Crystal record: Sc3Ru2Ni (P4/mmm)

The starting structure is a calculated one from the Open Quantum Materials Database.

Method
We optimised the atoms and lattice with plane-wave r2SCAN, keeping the symmetry. For comparison we relaxed it with the hybrid HSE06.

Computing times, on virtual CPUs of a shared AMD EPYC server
Method | k-points | One run
r2SCAN | 12×12×4 | 30 s on 1 CPU
r2SCAN+rVV10 | 12×12×4 | 79 s on 1 CPU
HSE06 | 10×10×3 | 50 s on 4 CPUs
One run is the wall time to compute the 6-atom cell from scratch, at fixed geometry with those k-points, plus any analysis of its bands, orbitals and charges, which differs between methods.

The properties listed below are for a state with no moment on Ni. The plasma energy is the unscreened one, from the bands' slopes on the Fermi surface, which was sampled on a fine grid of its own, and not on the k-mesh. It is not the plasmon's energy, which is shifted by transitions between bands. Among metals that have been measured, Drude fits to optical data mostly come within 10% of such values for simple and noble metals. They are up to about 40% lower for transition metals and their compounds, and lower still for strongly correlated ones. The mean over directions is a root mean square. The resistivity is only the part that phonons cause in a perfect, ordered crystal, by the Boltzmann equation with harmonic phonons and no thermal expansion. In tests, half of 74 compounds measured 1.1 to 2 times r2SCAN's value, or 1.2 to 2.1 times PBEsol's, in part from their defects. A quarter measured more, carbides often several times as much, and a few about a third less than was computed. The mean over directions is the inverse of the mean conductivity, and is near a polycrystal's value. HSE06 tends to make a metal's bands too wide and its moments too large, so a GGA is often nearer to measurement.

Properties
Method | Formation energy (eV/atom) | Volume per atom (Å³) | Resistivity from phonons at 300 K (mean over directions), in μΩ cm | Drude plasma energy (mean over directions), in eV
r2SCAN | −0.607 | 16.07 | 6.86 | 4.61
HSE06 | −0.717 | 16.06 | n/a | n/a

It has no band gap in r2SCAN, and the states at the Fermi level are mainly Sc d and Ru d. It has none in HSE06 either.

Stability
At 0 K, r2SCAN finds no imaginary vibration in a supercell of 192 atoms.

Structure
The crystal is tetragonal (P4/mmm). Its primitive cell in fractional coordinates:
a, b, c = 3.201, 3.201, 9.406 Å; α, β, γ = 90°, 90°, 90°
Sc 0 0 0
Sc 0 0 0.3322
Sc 0 0 0.6678
Ni 0.5 0.5 0.5
Ru 0.5 0.5 0.1731
Ru 0.5 0.5 0.8269